Relaxed structures: Ti2Mo2CN

In Ti2Mo2CN, one N atom in 5 was replaced by B, O or P. All runs used one cell of 30 atoms, in which the atoms and the lattice relaxed.

B substituting for N in Ti2Mo2CN (I-4m2), 1 in 5, relaxed in PBEsol (VASP):
{"group": "I-4", "cell": {"a": 9.432, "c": 8.447}, "sites": [["B", "2a", 0, 0, 0], ["C", "2c", 0, 0.5, 0.25], ["C", "8g", 0.1002, 0.7998, 0.7492], ["Mo", "4f", 0, 0.5, 0.0146], ["Mo", "8g", 0.1006, 0.797, 0.9839], ["Mo", "8g", 0.1013, 0.7981, 0.5125], ["N", "8g", 0.0987, 0.3, 0.5], ["Ti", "4e", 0, 0, 0.2544], ["Ti", "8g", 0.0992, 0.2998, 0.7415], ["Ti", "8g", 0.1002, 0.2999, 0.259]]}

O substituting for N in Ti2Mo2CN (I-4m2), 1 in 5, relaxed in PBEsol (VASP):
{"group": "I-4", "cell": {"a": 9.42, "c": 8.343}, "sites": [["C", "2c", 0, 0.5, 0.25], ["C", "8g", 0.0997, 0.8001, 0.7519], ["Mo", "4f", 0, 0.5, 0.0113], ["Mo", "8g", 0.0985, 0.8009, 0.5132], ["Mo", "8g", 0.1033, 0.7957, 0.9912], ["N", "8g", 0.099, 0.2993, 0.4999], ["O", "2a", 0, 0, 0], ["Ti", "4e", 0, 0, 0.2419], ["Ti", "8g", 0.0968, 0.2984, 0.2544], ["Ti", "8g", 0.1007, 0.2989, 0.7449]]}

P substituting for N in Ti2Mo2CN (I-4m2), 1 in 5, relaxed in PBEsol (VASP):
{"group": "I-4", "cell": {"a": 9.528, "c": 8.499}, "sites": [["C", "2c", 0, 0.5, 0.25], ["C", "8g", 0.1024, 0.7986, 0.7437], ["Mo", "4f", 0, 0.5, 0.0156], ["Mo", "8g", 0.104, 0.7936, 0.5088], ["Mo", "8g", 0.1057, 0.7843, 0.9765], ["N", "8g", 0.0927, 0.2989, 0.5007], ["P", "2a", 0, 0, 0], ["Ti", "4e", 0, 0, 0.2718], ["Ti", "8g", 0.0968, 0.2991, 0.742], ["Ti", "8g", 0.0991, 0.2998, 0.2603]]}
